Relaxed structures: C2Cl4S2

In C2Cl4S2, every Cl atom was replaced by F, Br or I. Each began in the structure of C2Cl4S2, and the atoms and the lattice relaxed within its symmetry.

C2Cl4S2 (P21/c), relaxed in rVV10 (our DFT code):
{"group": "P2_1/c", "cell": {"a": 6.322, "b": 5.899, "c": 9.247, "beta": 98.5}, "sites": [["C", "4e", 0.1714, 0.5872, 0.5505], ["Cl", "4e", 0.2545, 0.6267, 0.0227], ["Cl", "4e", 0.3865, 0.0514, 0.1683], ["S", "4e", 0.0851, 0.0667, 0.8792]]}

C2Cl4S2 (P21/c), relaxed in LDA (CP2K):
{"group": "P2_1/c", "cell": {"a": 6.102, "b": 5.698, "c": 8.981, "beta": 98.27}, "sites": [["C", "4e", 0.1742, 0.5907, 0.5503], ["Cl", "4e", 0.2566, 0.6172, 0.0217], ["Cl", "4e", 0.3947, 0.0492, 0.1693], ["S", "4e", 0.087, 0.0672, 0.8768]]}

C2F4S2 (P21/c), relaxed in rVV10 (our DFT code) (doubtful):
{"group": "P2_1/c", "cell": {"a": 5.531, "b": 5.029, "c": 8.721, "beta": 97.3}, "sites": [["C", "4e", 0.1895, 0.5986, 0.5542], ["F", "4e", 0.27, 0.6478, 0.036], ["F", "4e", 0.375, 0.0244, 0.1492], ["S", "4e", 0.106, 0.0795, 0.8712]]}

C2F4S2 (P21/c), relaxed in HSE06+D3(BJ) (our DFT code) (doubtful: it relaxed to a cell whose proportions differ from the given one's by over 8%):
{"group": "P2_1/c", "cell": {"a": 5.671, "b": 4.942, "c": 9.408, "beta": 96.02}, "sites": [["C", "4e", 0.1832, 0.5892, 0.5543], ["F", "4e", 0.2602, 0.6558, 0.0508], ["F", "4e", 0.3558, 0.0481, 0.1319], ["S", "4e", 0.1037, 0.0555, 0.8788]]}

C2Br4S2 (P21/c), relaxed in r2SCAN+D3(BJ) (our DFT code):
{"group": "P2_1/c", "cell": {"a": 7.761, "b": 6.455, "c": 8.241, "beta": 101.69}, "sites": [["Br", "4e", 0.2452, 0.6668, 0.0207], ["Br", "4e", 0.3509, 0.1163, 0.1571], ["C", "4e", 0.1506, 0.5535, 0.5464], ["S", "4e", 0.0355, 0.055, 0.8533]]}

C2Br4S2 (P21/c), relaxed in HSE06+D3(BJ) (our DFT code):
{"group": "P2_1/c", "cell": {"a": 7.595, "b": 6.332, "c": 8.428, "beta": 101.4}, "sites": [["Br", "4e", 0.2433, 0.6579, 0.0218], ["Br", "4e", 0.3546, 0.1099, 0.1567], ["C", "4e", 0.1527, 0.5585, 0.5465], ["S", "4e", 0.0396, 0.0553, 0.8588]]}

C2I4S2 (P21/c), relaxed in r2SCAN+D3(BJ) (our DFT code):
{"group": "P2_1/c", "cell": {"a": 6.464, "b": 6.627, "c": 11.6, "beta": 93.04}, "sites": [["C", "4e", 0.1351, 0.5631, 0.441], ["I", "4e", 0.231, 0.624, 0.9115], ["I", "4e", 0.3369, 0.1217, 0.8322], ["S", "4e", 0.1366, 0.0151, 0.0894]]}

C2I4S2 (P21/c), relaxed in HSE06+D3(BJ) (our DFT code):
{"group": "P2_1/c", "cell": {"a": 6.34, "b": 6.55, "c": 11.243, "beta": 93.59}, "sites": [["C", "4e", 0.1363, 0.5657, 0.4391], ["I", "4e", 0.236, 0.621, 0.9164], ["I", "4e", 0.3305, 0.1133, 0.8238], ["S", "4e", 0.1418, 0.0224, 0.0901]]}

C2I4S2 (P21/c), relaxed in LDA (CP2K):
{"group": "P2_1/c", "cell": {"a": 6.286, "b": 6.384, "c": 11.279, "beta": 94.01}, "sites": [["C", "4e", 0.1347, 0.5689, 0.4425], ["I", "4e", 0.2324, 0.6049, 0.9087], ["I", "4e", 0.3515, 0.117, 0.8291], ["S", "4e", 0.1402, 0.0125, 0.0932]]}

C2Br4S2 (P21/c), held on the lattice of C2Cl4S2, relaxed in rVV10 (our DFT code):
{"group": "P2_1/c", "cell": {"a": 6.322, "b": 5.899, "c": 9.247, "beta": 98.5}, "sites": [["Br", "4e", 0.2562, 0.5968, 0.0193], ["Br", "4e", 0.4076, 0.0649, 0.1731], ["C", "4e", 0.1679, 0.588, 0.5472], ["S", "4e", 0.0802, 0.0603, 0.8762]]}

C2Br4S2 (P21/c), held on the lattice of C2Cl4S2, relaxed in r2SCAN+D3(BJ) (our DFT code):
{"group": "P2_1/c", "cell": {"a": 6.326, "b": 5.979, "c": 9.378, "beta": 98.86}, "sites": [["Br", "4e", 0.2566, 0.6083, 0.0197], ["Br", "4e", 0.4027, 0.0632, 0.1721], ["C", "4e", 0.168, 0.5852, 0.5475], ["S", "4e", 0.0803, 0.062, 0.8808]]}

C2Br4S2 (P21/c), held on the lattice of C2Cl4S2, relaxed in HSE06+D3(BJ) (our DFT code):
{"group": "P2_1/c", "cell": {"a": 6.415, "b": 5.981, "c": 9.325, "beta": 99.11}, "sites": [["Br", "4e", 0.2543, 0.613, 0.0202], ["Br", "4e", 0.3963, 0.0657, 0.1714], ["C", "4e", 0.167, 0.5835, 0.5482], ["S", "4e", 0.0774, 0.062, 0.8811]]}
